Ti5W4Al (P4/mmm)

This crystal was built from Ta5W4Al (P4/mmm) by replacing Ta by Ti.

Method
Our DFT code relaxed the cell in r2SCAN, with our DFT code's soft PAW datasets, plane waves to 500 eV, Gaussian smearing of 0.1 eV. A copy was also relaxed with PBEsol (our DFT code) and the machine-learned potential SevenNet-l3i5.

Computing times, on virtual CPUs of a shared AMD EPYC server
Method | k-points | One run
r2SCAN (our DFT code) | 9×9×2 | 45 s on 1 CPU
PBEsol (our DFT code) | 9×9×2 | 24 s on 1 CPU
rMS-RPBEl (VASP) | 9×9×2 | not given
r2SCAN+D3(BJ)-ATM (our DFT code) | 9×9×2 | 25 s on 1 CPU
SevenNet-l3i5 | n/a | under 1 s on 1 CPU
PBEsol+DMFT (w2dynamics) | 12×12×2 | not given
One run is the wall time to compute the 10-atom cell from scratch, at fixed geometry with those k-points, plus any analysis of its bands, orbitals and charges, which differs between methods. DMFT's k-points and times are for primitive cells, which can have fewer atoms, and one run covers its bands and all the iterations of its loop.

The density of states is a broadened average over interpolated bands, and can be 20% or more from the value at the Fermi level itself.

Structure
{"space_group": "P4/mmm (No. 123)", "abc_angstrom": [3.202, 3.202, 15.569], "angles": [90, 90, 90], "sites": [["Al", "1d", 0.5, 0.5, 0.5], ["Ti", "1a", 0, 0, 0], ["Ti", "2g", 0, 0, 0.2022], ["Ti", "2g", 0, 0, 0.3948], ["W", "2h", 0.5, 0.5, 0.0984], ["W", "2h", 0.5, 0.5, 0.3031]]}

Properties
Property | Method and value
Formation energy (eV/atom) | r2SCAN gives −0.038, PBEsol gives −0.063, SevenNet-l3i5 gives −0.250
Volume per atom (Å³) | r2SCAN gives 15.96, PBEsol gives 15.61, SevenNet-l3i5 gives 16.03
Bulk modulus (GPa) | r2SCAN gives 174, PBEsol gives 178, SevenNet-l3i5 gives 171
Density of states at E_F (states/eV per atom) | r2SCAN gives 1.17, PBEsol gives 1.21
Shear modulus (GPa) | r2SCAN gives 49, PBEsol gives 51, SevenNet-l3i5 gives 45
Debye temperature from elasticity (K) | r2SCAN gives 289, PBEsol gives 294, SevenNet-l3i5 gives 279
Highest phonon at Γ (cm⁻¹) | PBEsol gives 318, SevenNet-l3i5 gives 291

It has no band gap in r2SCAN, and the states at the Fermi level are mainly Ti d and W d. The force field EAM disagrees on the shear modulus, giving 74 GPa. Dynamical mean-field theory (PBEsol+DMFT in w2dynamics; U = 3.7 eV and J = 0.57 eV on Ti d) describes the paramagnet at 600 K. Such results depend on U and J. The paramagnet is a Fermi liquid. It has a mass enhancement of 1.1 and no large unscreened d moment.

Stability
At 0 K, PBEsol finds no imaginary vibration at the zone centre.